Relaxed structures: Li2RhScO4

Hydrostatic pressure was applied to Li2RhScO4. The atoms and the lattice relaxed at each pressure.

Li2RhScO4 (P-3m1), at 2.5 GPa, relaxed in PBEsol (VASP):
{"group": "P-3m1", "cell": {"a": 3.145, "c": 11.0}, "sites": [["Li", "2d", "1/3", "2/3", 0.2443], ["O", "2d", "1/3", "2/3", 0.0849], ["O", "2d", "1/3", "2/3", 0.4034], ["Rh", "1a", 0, 0, 0], ["Sc", "1b", 0, 0, 0.5]]}

Li2RhScO4 (P-3m1), at 5 GPa, relaxed in PBEsol (VASP):
{"group": "P-3m1", "cell": {"a": 3.125, "c": 10.953}, "sites": [["Li", "2d", "1/3", "2/3", 0.2445], ["O", "2d", "1/3", "2/3", 0.0856], ["O", "2d", "1/3", "2/3", 0.403], ["Rh", "1a", 0, 0, 0], ["Sc", "1b", 0, 0, 0.5]]}

Li2RhScO4 (P-3m1), at 7.5 GPa, relaxed in PBEsol (VASP):
{"group": "P-3m1", "cell": {"a": 3.106, "c": 10.911}, "sites": [["Li", "2d", "1/3", "2/3", 0.2447], ["O", "2d", "1/3", "2/3", 0.0864], ["O", "2d", "1/3", "2/3", 0.4027], ["Rh", "1a", 0, 0, 0], ["Sc", "1b", 0, 0, 0.5]]}
